Relaxed structures: WSe3

Biaxial strain was applied to WSe3 in the (001) plane. Positive strain is tensile. The atoms and the rest of the lattice relaxed, so that the only stress is the imposed one.

WSe3 (P4/mbm), relaxed in PBE+D3(BJ) (VASP):
{"group": "P4/mbm", "cell": {"a": 11.801, "c": 3.851}, "sites": [["Se", "4h", 0.1312, 0.3688, 0.5], ["Se", "8i", 0.0892, 0.8067, 0], ["W", "4g", 0.2207, 0.2793, 0]]}

WSe3 (P4/mbm), -1.5% biaxial strain in the (001) plane, relaxed in PBE+D3(BJ) (VASP):
{"group": "P4/mbm", "cell": {"a": 11.627, "c": 3.875}, "sites": [["Se", "4h", 0.1298, 0.3702, 0.5], ["Se", "8i", 0.0872, 0.807, 0], ["W", "4g", 0.2197, 0.2803, 0]]}

WSe3 (P4/mbm), -0.75% biaxial strain in the (001) plane, relaxed in PBE+D3(BJ) (VASP):
{"group": "P4/mbm", "cell": {"a": 11.716, "c": 3.863}, "sites": [["Se", "4h", 0.1306, 0.3694, 0.5], ["Se", "8i", 0.0881, 0.8068, 0], ["W", "4g", 0.2203, 0.2797, 0]]}

WSe3 (P4/mbm), +0.75% biaxial strain in the (001) plane, relaxed in PBE+D3(BJ) (VASP):
{"group": "P4/mbm", "cell": {"a": 11.893, "c": 3.839}, "sites": [["Se", "4h", 0.1316, 0.3684, 0.5], ["Se", "8i", 0.0905, 0.8068, 0], ["W", "4g", 0.2209, 0.2791, 0]]}

WSe3 (P4/mbm), +1.5% biaxial strain in the (001) plane, relaxed in PBE+D3(BJ) (VASP):
{"group": "P4/mbm", "cell": {"a": 11.982, "c": 3.829}, "sites": [["Se", "4h", 0.1323, 0.3677, 0.5], ["Se", "8i", 0.0916, 0.8067, 0], ["W", "4g", 0.2212, 0.2788, 0]]}

WSe3 (P4/mbm), +1.5% biaxial strain in the (001) plane, other dimensions held, relaxed in PBE+D3(BJ) (VASP):
{"group": "P4/mbm", "cell": {"a": 11.982, "c": 3.851}, "sites": [["Se", "4h", 0.1336, 0.3664, 0.5], ["Se", "8i", 0.0911, 0.8061, 0], ["W", "4g", 0.2217, 0.2783, 0]]}
